Relaxed structures: Mg3Au

In strained Mg3Au, one Mg atom in 24 (11-fold site) was replaced by Cu or Cd. All runs used one cell of 32 atoms, in which the atoms and the lattice normal to the strained plane relaxed.

Mg3Au (P63/mmc), under -0.8% of biaxial strain in the (0001) plane, relaxed in PBE (VASP):
{"group": "P6_3/mmc", "cell": {"a": 4.669, "c": 8.575}, "sites": [["Au", "2d", "1/3", "2/3", 0.75], ["Mg", "2b", 0, 0, 0.25], ["Mg", "4f", "1/3", "2/3", 0.0769]]}

Cu substituting for Mg (11-fold site) in Mg3Au (P63/mmc), under -0.8% of biaxial strain in the (0001) plane, 1 in 24, relaxed in PBE (VASP):
{"group": "P3m1", "cell": {"a": 9.337, "c": 8.539}, "sites": [["Au", "1b", "1/3", "2/3", 0.2566], ["Au", "1c", "2/3", "1/3", 0.7406], ["Au", "3d", 0.1667, 0.3334, 0.7461], ["Au", "3d", 0.3278, 0.1639, 0.2579], ["Cu", "1c", "2/3", "1/3", 0.108], ["Mg", "1a", 0, 0, 0.3086], ["Mg", "1a", 0, 0, 0.8121], ["Mg", "1b", "1/3", "2/3", 0.5888], ["Mg", "1b", "1/3", "2/3", 0.9359], ["Mg", "1c", "2/3", "1/3", 0.4198], ["Mg", "3d", 0.0005, 0.5002, 0.7302], ["Mg", "3d", 0.1481, 0.2963, 0.0702], ["Mg", "3d", 0.1781, 0.3562, 0.4147], ["Mg", "3d", 0.3061, 0.153, 0.5834], ["Mg", "3d", 0.3836, 0.1918, 0.9345], ["Mg", "3d", 0.5033, 0.0065, 0.2064]]}

Cd substituting for Mg (11-fold site) in Mg3Au (P63/mmc), under -0.8% of biaxial strain in the (0001) plane, 1 in 24, relaxed in PBE (VASP):
{"group": "P3m1", "cell": {"a": 9.337, "c": 8.587}, "sites": [["Au", "1b", "1/3", "2/3", 0.2575], ["Au", "1c", "2/3", "1/3", 0.742], ["Au", "3d", 0.1663, 0.3326, 0.7489], ["Au", "3d", 0.327, 0.1635, 0.2537], ["Cd", "1c", "2/3", "1/3", 0.0856], ["Mg", "1a", 0, 0, 0.2958], ["Mg", "1a", 0, 0, 0.7938], ["Mg", "1b", "1/3", "2/3", 0.5885], ["Mg", "1b", "1/3", "2/3", 0.935], ["Mg", "1c", "2/3", "1/3", 0.4253], ["Mg", "3d", 0.0003, 0.5002, 0.7352], ["Mg", "3d", 0.1538, 0.3077, 0.0743], ["Mg", "3d", 0.1759, 0.3517, 0.4194], ["Mg", "3d", 0.3139, 0.157, 0.5774], ["Mg", "3d", 0.3553, 0.1776, 0.9227], ["Mg", "3d", 0.5003, 0.0006, 0.2272]]}
